Relaxed structures: YbPd2Pt

Biaxial strain was applied to YbPd2Pt in the (001) plane. Positive strain is tensile. The atoms and the rest of the lattice relaxed, so that the only stress is the imposed one.

YbPd2Pt (P4/mmm), relaxed in PBEsol (VASP):
{"group": "P4/mmm", "cell": {"a": 4.031, "c": 3.901}, "sites": [["Pd", "2e", 0, 0.5, 0.5], ["Pt", "1c", 0.5, 0.5, 0], ["Yb", "1a", 0, 0, 0]]}

YbPd2Pt (P4/mmm), relaxed in LDA+SOC (our DFT code):
{"group": "P4/mmm", "cell": {"a": 4.026, "c": 3.925}, "sites": [["Pd", "2e", 0, 0.5, 0.5], ["Pt", "1c", 0.5, 0.5, 0], ["Yb", "1a", 0, 0, 0]]}

YbPd2Pt (P4/mmm), relaxed in SCAN+rVV10 (VASP):
{"group": "P4/mmm", "cell": {"a": 4.029, "c": 3.887}, "sites": [["Pd", "2e", 0, 0.5, 0.5], ["Pt", "1c", 0.5, 0.5, 0], ["Yb", "1a", 0, 0, 0]]}

YbPd2Pt (P4/mmm), relaxed in r2SCAN+D3(BJ)-ATM (our DFT code):
{"group": "P4/mmm", "cell": {"a": 4.091, "c": 4.004}, "sites": [["Pd", "2e", 0, 0.5, 0.5], ["Pt", "1c", 0.5, 0.5, 0], ["Yb", "1a", 0, 0, 0]]}

YbPd2Pt (P4/mmm), -1.6% biaxial strain in the (001) plane, relaxed in r2SCAN (our DFT code) (doubtful):
{"group": "P4/mmm", "cell": {"a": 4.037, "c": 4.098}, "sites": [["Pd", "2e", 0, 0.5, 0.5], ["Pt", "1c", 0.5, 0.5, 0], ["Yb", "1a", 0, 0, 0]]}

YbPd2Pt (P4/mmm), -1.6% biaxial strain in the (001) plane, relaxed in PBEsol (VASP):
{"group": "P4/mmm", "cell": {"a": 3.965, "c": 3.982}, "sites": [["Pd", "2e", 0, 0.5, 0.5], ["Pt", "1c", 0.5, 0.5, 0], ["Yb", "1a", 0, 0, 0]]}

YbPd2Pt (P4/mmm), -1.6% biaxial strain in the (001) plane, relaxed in LDA+SOC (our DFT code):
{"group": "P4/mmm", "cell": {"a": 3.962, "c": 4.004}, "sites": [["Pd", "2e", 0, 0.5, 0.5], ["Pt", "1c", 0.5, 0.5, 0], ["Yb", "1a", 0, 0, 0]]}

YbPd2Pt (P4/mmm), -1.6% biaxial strain in the (001) plane, relaxed in SCAN+rVV10 (VASP):
{"group": "P4/mmm", "cell": {"a": 3.964, "c": 3.961}, "sites": [["Pd", "2e", 0, 0.5, 0.5], ["Pt", "1c", 0.5, 0.5, 0], ["Yb", "1a", 0, 0, 0]]}

YbPd2Pt (P4/mmm), -1.6% biaxial strain in the (001) plane, relaxed in r2SCAN+D3(BJ)-ATM (our DFT code):
{"group": "P4/mmm", "cell": {"a": 4.025, "c": 4.085}, "sites": [["Pd", "2e", 0, 0.5, 0.5], ["Pt", "1c", 0.5, 0.5, 0], ["Yb", "1a", 0, 0, 0]]}

YbPd2Pt (P4/mmm), -1.6% biaxial strain in the (001) plane, relaxed in HSE06 (our DFT code):
{"group": "P4/mmm", "cell": {"a": 4.096, "c": 4.074}, "sites": [["Pd", "2e", 0, 0.5, 0.5], ["Pt", "1c", 0.5, 0.5, 0], ["Yb", "1a", 0, 0, 0]]}

YbPd2Pt (P4/mmm), -0.8% biaxial strain in the (001) plane, relaxed in r2SCAN (our DFT code) (doubtful):
{"group": "P4/mmm", "cell": {"a": 4.07, "c": 4.056}, "sites": [["Pd", "2e", 0, 0.5, 0.5], ["Pt", "1c", 0.5, 0.5, 0], ["Yb", "1a", 0, 0, 0]]}

YbPd2Pt (P4/mmm), -0.8% biaxial strain in the (001) plane, relaxed in PBEsol (VASP):
{"group": "P4/mmm", "cell": {"a": 3.997, "c": 3.942}, "sites": [["Pd", "2e", 0, 0.5, 0.5], ["Pt", "1c", 0.5, 0.5, 0], ["Yb", "1a", 0, 0, 0]]}

YbPd2Pt (P4/mmm), -0.8% biaxial strain in the (001) plane, relaxed in LDA+SOC (our DFT code):
{"group": "P4/mmm", "cell": {"a": 3.994, "c": 3.964}, "sites": [["Pd", "2e", 0, 0.5, 0.5], ["Pt", "1c", 0.5, 0.5, 0], ["Yb", "1a", 0, 0, 0]]}

YbPd2Pt (P4/mmm), -0.8% biaxial strain in the (001) plane, relaxed in SCAN+rVV10 (VASP):
{"group": "P4/mmm", "cell": {"a": 3.996, "c": 3.924}, "sites": [["Pd", "2e", 0, 0.5, 0.5], ["Pt", "1c", 0.5, 0.5, 0], ["Yb", "1a", 0, 0, 0]]}

YbPd2Pt (P4/mmm), -0.8% biaxial strain in the (001) plane, relaxed in r2SCAN+D3(BJ)-ATM (our DFT code):
{"group": "P4/mmm", "cell": {"a": 4.058, "c": 4.044}, "sites": [["Pd", "2e", 0, 0.5, 0.5], ["Pt", "1c", 0.5, 0.5, 0], ["Yb", "1a", 0, 0, 0]]}

YbPd2Pt (P4/mmm), -0.8% biaxial strain in the (001) plane, relaxed in HSE06 (our DFT code):
{"group": "P4/mmm", "cell": {"a": 4.129, "c": 4.032}, "sites": [["Pd", "2e", 0, 0.5, 0.5], ["Pt", "1c", 0.5, 0.5, 0], ["Yb", "1a", 0, 0, 0]]}

YbPd2Pt (P4/mmm), +0.8% biaxial strain in the (001) plane, relaxed in r2SCAN (our DFT code) (doubtful):
{"group": "P4/mmm", "cell": {"a": 4.136, "c": 3.979}, "sites": [["Pd", "2e", 0, 0.5, 0.5], ["Pt", "1c", 0.5, 0.5, 0], ["Yb", "1a", 0, 0, 0]]}

YbPd2Pt (P4/mmm), +0.8% biaxial strain in the (001) plane, relaxed in PBEsol (VASP):
{"group": "P4/mmm", "cell": {"a": 4.062, "c": 3.862}, "sites": [["Pd", "2e", 0, 0.5, 0.5], ["Pt", "1c", 0.5, 0.5, 0], ["Yb", "1a", 0, 0, 0]]}

YbPd2Pt (P4/mmm), +0.8% biaxial strain in the (001) plane, relaxed in LDA+SOC (our DFT code):
{"group": "P4/mmm", "cell": {"a": 4.059, "c": 3.887}, "sites": [["Pd", "2e", 0, 0.5, 0.5], ["Pt", "1c", 0.5, 0.5, 0], ["Yb", "1a", 0, 0, 0]]}

YbPd2Pt (P4/mmm), +0.8% biaxial strain in the (001) plane, relaxed in SCAN+rVV10 (VASP):
{"group": "P4/mmm", "cell": {"a": 4.061, "c": 3.848}, "sites": [["Pd", "2e", 0, 0.5, 0.5], ["Pt", "1c", 0.5, 0.5, 0], ["Yb", "1a", 0, 0, 0]]}

YbPd2Pt (P4/mmm), +0.8% biaxial strain in the (001) plane, relaxed in r2SCAN+D3(BJ)-ATM (our DFT code):
{"group": "P4/mmm", "cell": {"a": 4.123, "c": 3.966}, "sites": [["Pd", "2e", 0, 0.5, 0.5], ["Pt", "1c", 0.5, 0.5, 0], ["Yb", "1a", 0, 0, 0]]}

YbPd2Pt (P4/mmm), +0.8% biaxial strain in the (001) plane, relaxed in HSE06 (our DFT code):
{"group": "P4/mmm", "cell": {"a": 4.196, "c": 3.947}, "sites": [["Pd", "2e", 0, 0.5, 0.5], ["Pt", "1c", 0.5, 0.5, 0], ["Yb", "1a", 0, 0, 0]]}

YbPd2Pt (P4/mmm), +1.6% biaxial strain in the (001) plane, relaxed in r2SCAN (our DFT code) (doubtful):
{"group": "P4/mmm", "cell": {"a": 4.169, "c": 3.94}, "sites": [["Pd", "2e", 0, 0.5, 0.5], ["Pt", "1c", 0.5, 0.5, 0], ["Yb", "1a", 0, 0, 0]]}

YbPd2Pt (P4/mmm), +1.6% biaxial strain in the (001) plane, relaxed in PBEsol (VASP):
{"group": "P4/mmm", "cell": {"a": 4.094, "c": 3.822}, "sites": [["Pd", "2e", 0, 0.5, 0.5], ["Pt", "1c", 0.5, 0.5, 0], ["Yb", "1a", 0, 0, 0]]}

YbPd2Pt (P4/mmm), +1.6% biaxial strain in the (001) plane, relaxed in LDA+SOC (our DFT code):
{"group": "P4/mmm", "cell": {"a": 4.091, "c": 3.849}, "sites": [["Pd", "2e", 0, 0.5, 0.5], ["Pt", "1c", 0.5, 0.5, 0], ["Yb", "1a", 0, 0, 0]]}

YbPd2Pt (P4/mmm), +1.6% biaxial strain in the (001) plane, relaxed in SCAN+rVV10 (VASP):
{"group": "P4/mmm", "cell": {"a": 4.093, "c": 3.805}, "sites": [["Pd", "2e", 0, 0.5, 0.5], ["Pt", "1c", 0.5, 0.5, 0], ["Yb", "1a", 0, 0, 0]]}

YbPd2Pt (P4/mmm), +1.6% biaxial strain in the (001) plane, relaxed in r2SCAN+D3(BJ)-ATM (our DFT code):
{"group": "P4/mmm", "cell": {"a": 4.156, "c": 3.928}, "sites": [["Pd", "2e", 0, 0.5, 0.5], ["Pt", "1c", 0.5, 0.5, 0], ["Yb", "1a", 0, 0, 0]]}

YbPd2Pt (P4/mmm), +1.6% biaxial strain in the (001) plane, relaxed in HSE06 (our DFT code):
{"group": "P4/mmm", "cell": {"a": 4.229, "c": 3.905}, "sites": [["Pd", "2e", 0, 0.5, 0.5], ["Pt", "1c", 0.5, 0.5, 0], ["Yb", "1a", 0, 0, 0]]}

YbPd2Pt (P4/mmm), +1.6% biaxial strain in the (001) plane, other dimensions held, relaxed in r2SCAN (our DFT code) (doubtful):
{"group": "P4/mmm", "cell": {"a": 4.169, "c": 4.016}, "sites": [["Pd", "2e", 0, 0.5, 0.5], ["Pt", "1c", 0.5, 0.5, 0], ["Yb", "1a", 0, 0, 0]]}

YbPd2Pt (P4/mmm), +1.6% biaxial strain in the (001) plane, other dimensions held, relaxed in PBEsol (VASP):
{"group": "P4/mmm", "cell": {"a": 4.094, "c": 3.904}, "sites": [["Pd", "2e", 0, 0.5, 0.5], ["Pt", "1c", 0.5, 0.5, 0], ["Yb", "1a", 0, 0, 0]]}

YbPd2Pt (P4/mmm), +1.6% biaxial strain in the (001) plane, other dimensions held, relaxed in LDA+SOC (our DFT code):
{"group": "P4/mmm", "cell": {"a": 4.091, "c": 3.925}, "sites": [["Pd", "2e", 0, 0.5, 0.5], ["Pt", "1c", 0.5, 0.5, 0], ["Yb", "1a", 0, 0, 0]]}

YbPd2Pt (P4/mmm), +1.6% biaxial strain in the (001) plane, other dimensions held, relaxed in SCAN+rVV10 (VASP):
{"group": "P4/mmm", "cell": {"a": 4.093, "c": 3.887}, "sites": [["Pd", "2e", 0, 0.5, 0.5], ["Pt", "1c", 0.5, 0.5, 0], ["Yb", "1a", 0, 0, 0]]}

YbPd2Pt (P4/mmm), +1.6% biaxial strain in the (001) plane, other dimensions held, relaxed in r2SCAN+D3(BJ)-ATM (our DFT code):
{"group": "P4/mmm", "cell": {"a": 4.156, "c": 4.005}, "sites": [["Pd", "2e", 0, 0.5, 0.5], ["Pt", "1c", 0.5, 0.5, 0], ["Yb", "1a", 0, 0, 0]]}

YbPd2Pt (P4/mmm), +1.6% biaxial strain in the (001) plane, other dimensions held, relaxed in HSE06 (our DFT code):
{"group": "P4/mmm", "cell": {"a": 4.229, "c": 3.989}, "sites": [["Pd", "2e", 0, 0.5, 0.5], ["Pt", "1c", 0.5, 0.5, 0], ["Yb", "1a", 0, 0, 0]]}
